Relaxed structures: MgCdZn2O4

One point defect at a time was put into MgCdZn2O4: Zn vacancy (site 1 of 2); Zn-on-Cd antisite. The perfect cell has 32 atoms. Its lattice was held, and the atoms relaxed.

MgCdZn2O4 (P3m1), relaxed in PBEsol (VASP):
{"group": "P3m1", "cell": {"a": 3.309, "c": 10.857}, "sites": [["Cd", "1b", "1/3", "2/3", 0.2432], ["Mg", "1c", "2/3", "1/3", 0.9874], ["O", "1b", "1/3", "2/3", 0.0399], ["O", "1b", "1/3", "2/3", 0.5678], ["O", "1c", "2/3", "1/3", 0.3336], ["O", "1c", "2/3", "1/3", 0.8058], ["Zn", "1b", "1/3", "2/3", 0.7491], ["Zn", "1c", "2/3", "1/3", 0.5132]]}

A neutral Zn vacancy (site 1 of 2) in MgCdZn2O4 (P3m1), 32-atom cell, spin-polarized, relaxed in PBEsol (VASP):
{"group": "P3m1", "cell": {"a": 6.618, "c": 10.857}, "sites": [["Cd", "1a", 0, 0, 0.755], ["Cd", "3d", 0.0001, 0.5, 0.7568], ["Mg", "1c", "2/3", "1/3", 0.013], ["Mg", "3d", 0.1665, 0.3331, 0.0134], ["O", "1a", 0, 0, 0.4476], ["O", "1a", 0, 0, 0.958], ["O", "1c", "2/3", "1/3", 0.1965], ["O", "1c", "2/3", "1/3", 0.6663], ["O", "3d", 0.1677, 0.3353, 0.6652], ["O", "3d", 0.1822, 0.3643, 0.1928], ["O", "3d", 0.5002, 0.0005, 0.4337], ["O", "3d", 0.5008, 0.0016, 0.9584], ["Zn", "1c", "2/3", "1/3", 0.4868], ["Zn", "3d", 0.001, 0.5005, 0.2511], ["Zn", "3d", 0.1649, 0.3297, 0.4839]]}

A neutral Zn-on-Cd antisite in MgCdZn2O4 (P3m1), 32-atom cell, relaxed in PBEsol (VASP):
{"group": "P3m1", "cell": {"a": 6.618, "c": 10.857}, "sites": [["Cd", "3d", 0.5, 0.0001, 0.7557], ["Mg", "1c", "2/3", "1/3", 0.0141], ["Mg", "3d", 0.165, 0.33, 0.0073], ["O", "1a", 0, 0, 0.4331], ["O", "1a", 0, 0, 0.9403], ["O", "1c", "2/3", "1/3", 0.197], ["O", "1c", "2/3", "1/3", 0.665], ["O", "3d", 0.0038, 0.5019, 0.4347], ["O", "3d", 0.1551, 0.3103, 0.6753], ["O", "3d", 0.1658, 0.3315, 0.1911], ["O", "3d", 0.5006, 0.0013, 0.9593], ["Zn", "1a", 0, 0, 0.2515], ["Zn", "1a", 0, 0, 0.7513], ["Zn", "1c", "2/3", "1/3", 0.4854], ["Zn", "3d", 0.0029, 0.5014, 0.2513], ["Zn", "3d", 0.1651, 0.3302, 0.4928]]}
